Relaxed structures: Mn2CoO6

Sheets with different numbers of layers were taken from layered Mn2CoO6, stacked as in the bulk. Each sheet stands free in vacuum, and its atoms and in-plane lattice relaxed.

Mn2CoO6 (C2/m), spin-polarized, not the ground state, relaxed in r2SCAN+D3(BJ):
{"group": "C2/m", "cell": {"a": 12.082, "b": 2.841, "c": 5.551, "beta": 101.66}, "sites": [["Co", "2a", 0, 0, 0], ["Mn", "4i", 0.1656, 0.5, 0.3312], ["O", "4i", 0.0074, 0.5, 0.2239], ["O", "4i", 0.1568, 0, 0.1021], ["O", "4i", 0.1745, 0, 0.5602]]}

A sheet of Mn2CoO6 (C2/m), 1 layer, spin-polarized, not the ground state, relaxed in r2SCAN+D3(BJ):
9
Lattice="2.838 0 0 -1.419 7.325 0 0 0 14.9493" pbc="T T F"
O 0 1.606 6.526
O 1.419 4.075 6.523
O 0 6.533 6.534
Co 0 0 7.475
Mn 1.419 2.426 7.476
Mn 0 4.899 7.473
O 1.419 0.792 8.415
O 0 3.251 8.426
O 1.419 5.719 8.423

A sheet of Mn2CoO6 (C2/m), 1 layer, spin-polarized, not the ground state, relaxed in rVV10:
9
Lattice="2.8746 0 0 -1.4373 7.4439 0 0 0 14.9493" pbc="T T F"
O 0 1.651 6.494
O 1.437 4.144 6.516
O 0 6.642 6.541
Co 0 0 7.475
Mn 1.437 2.467 7.458
Mn 0 4.976 7.492
O 1.437 0.802 8.408
O 0 3.3 8.433
O 1.437 5.793 8.455

A sheet of Mn2CoO6 (C2/m), 2 layers, spin-polarized, not the ground state, relaxed in r2SCAN+D3(BJ):
18
Lattice="2.8395 0 0 -1.4198 7.3281 0 0 0 19.3423" pbc="T T F"
O 0 1.593 6.47
O 1.42 4.065 6.468
O 0 6.523 6.48
Mn 1.42 2.415 7.419
Mn 0 4.888 7.418
Co 1.42 7.316 7.421
O 1.42 0.781 8.358
O 0 3.238 8.366
O 1.42 5.709 8.367
O 0 0.009 10.976
O 1.42 2.466 10.984
O 0 4.866 10.976
Mn 1.42 0.833 11.923
Co 0 3.26 11.922
Mn 1.42 5.687 11.924
O 0 1.654 12.872
O 1.42 4.052 12.862
O 0 6.511 12.874

A sheet of Mn2CoO6 (C2/m), 2 layers, spin-polarized, not the ground state, relaxed in rVV10:
18
Lattice="2.8764 0 0 -1.4382 7.4452 0 0 0 19.3423" pbc="T T F"
O 0 1.646 6.482
O 1.438 4.141 6.503
O 0 6.635 6.53
Mn 1.438 2.461 7.445
Mn 0 4.974 7.478
Co 1.438 7.441 7.466
O 1.438 0.801 8.395
O 0 3.294 8.415
O 1.438 5.789 8.439
O 0 0.005 10.927
O 1.438 2.498 10.947
O 0 4.955 10.904
Mn 1.438 0.838 11.897
Co 0 3.304 11.877
Mn 1.438 5.77 11.864
O 1.438 4.109 12.813
O 0 6.603 12.839
O 0 1.653 12.86
